Crystal record: ZrTi5Sn2 (Pmm2)

ZrTi5Sn2 was built from Ti3Sn (Pmmn) by replacing 16.7% of the Ti by Zr in an ordered pattern.

Structure relaxed by r2SCAN in the program VASP. Relaxed separately: PBEsol (VASP), the machine-learned potential PET-OMAD-S and BEEF-vdW (VASP).

Computing times, on virtual CPUs of a shared Intel Xeon server
Method | k-points | One run
r2SCAN (VASP) | 8×6×7 | 2.8 min on 4 CPUs
PBEsol (VASP) | 8×6×7 | 5.6 min on 1 CPU
BEEF-vdW (VASP) | 8×6×7 | 2.8 min on 6 CPUs
PET-OMAD-S | n/a | under 1 s on 1 CPU
One run is the wall time to compute the 8-atom cell from scratch, at fixed geometry with those k-points, plus any analysis of its bands, orbitals and charges, which differs between methods.

BEEF-vdW is a GGA with nonlocal correlation for dispersion forces, fitted with surface chemistry in mind. The density of states is a broadened average over interpolated bands, and can be 20% or more from the value at the Fermi level itself.

Method | Formation energy (eV/atom) | Volume per atom (Å³) | Bulk modulus (GPa) | Density of states within 0.4 eV of E_F (states/eV per atom)
r2SCAN | −0.302 | 18.74 | n/a | 1.00
PBEsol | −0.324 | 18.17 | n/a | 1.09
PET-OMAD-S | −0.321 | 18.16 | 113 | n/a
BEEF-vdW | −0.247 | 18.91 | n/a | 1.15

It has no band gap in r2SCAN, and the states at the Fermi level are mainly Ti d.

At 0 K, PET-OMAD-S finds no imaginary vibration in a supercell of 64 atoms. Its r2SCAN energy of mixing from Ti3Sn and Zr3Sn in the Pmmn structure is +28 meV/atom.

The crystal is orthorhombic (Pmm2). Its primitive cell in POSCAR format:
ZrTi5Sn2
1.0
0 4.8006 0
0 0 5.8047
5.3801 0 0
Zr Ti Sn
1 5 2
Direct
0.5 0.5 0.1441
0 0 0.8617
0.5 0.246 0.6443
0 0.2412 0.3592
0.5 0.754 0.6443
0 0.7588 0.3592
0.5 0 0.1627
0 0.5 0.8245